Relaxed structures: TiCo2Si

The outermost plane of Co on both faces of a (110) film of TiCo2Si was replaced by Fe, Ni or Rh. The film has 16 atoms in its cell. They relaxed, at the in-plane lattice that an earlier step gave it.

A (110) film of TiCo2Si, about 8 Å thick, spin-polarized, relaxed in PBEsol:
16
Lattice="4.0183 0 0 0 5.6827 0 0 0 19.0274" pbc="T T F"
Ti 2.009 2.841 6.411
Si 2.009 0 6.524
Co 0 1.355 6.675
Co 0 4.327 6.675
Ti 0 0 8.53
Co 2.009 1.468 8.507
Si 0 2.841 8.475
Co 2.009 4.215 8.507
Co 0 1.373 10.52
Ti 2.009 2.841 10.497
Co 0 4.309 10.52
Si 2.009 0 10.553
Co 2.009 1.486 12.352
Co 2.009 4.197 12.352
Si 0 2.841 12.503
Ti 0 0 12.617

A (110) film of TiCo2Si, about 8 Å thick, with Fe for the outermost Co, relaxed in PBEsol:
16
Lattice="4.0183 0 0 0 5.6827 0 0 0 19.2055" pbc="T T F"
Ti 2.009 2.841 6.512
Si 2.009 0 6.592
Fe 0 1.327 6.766
Fe 0 4.356 6.766
Ti 0 0 8.608
Co 2.009 1.45 8.604
Si 0 2.841 8.553
Co 2.009 4.233 8.604
Co 0 1.391 10.601
Ti 2.009 2.841 10.597
Co 0 4.291 10.601
Si 2.009 0 10.652
Fe 2.009 1.514 12.439
Fe 2.009 4.168 12.439
Si 0 2.841 12.613
Ti 0 0 12.694

A (110) film of TiCo2Si, about 8 Å thick, with Ni for the outermost Co, spin-polarized, relaxed in PBEsol:
16
Lattice="4.0183 0 0 0 5.6827 0 0 0 19.2055" pbc="T T F"
Ti 2.009 2.841 6.486
Si 2.009 0 6.638
Ni 0 1.395 6.695
Ni 0 4.288 6.695
Ti 0 0 8.633
Co 2.009 1.466 8.571
Si 0 2.841 8.576
Co 2.009 4.217 8.571
Si 2.009 0 10.63
Co 0 1.375 10.634
Ti 2.009 2.841 10.573
Co 0 4.308 10.634
Ni 2.009 1.447 12.511
Ni 2.009 4.236 12.511
Si 0 2.841 12.568
Ti 0 0 12.72

A (110) film of TiCo2Si, about 8 Å thick, with Rh for the outermost Co, spin-polarized, relaxed in PBEsol:
16
Lattice="4.0183 0 0 0 5.6827 0 0 0 19.2055" pbc="T T F"
Ti 2.009 2.841 6.337
Si 2.009 0 6.489
Rh 0 1.381 6.614
Rh 0 4.302 6.614
Co 2.009 1.466 8.566
Si 0 2.841 8.613
Co 2.009 4.216 8.566
Ti 0 0 8.662
Ti 2.009 2.841 10.543
Si 2.009 0 10.592
Co 0 1.375 10.639
Co 0 4.308 10.639
Rh 2.009 1.461 12.591
Rh 2.009 4.222 12.591
Si 0 2.841 12.716
Ti 0 0 12.868
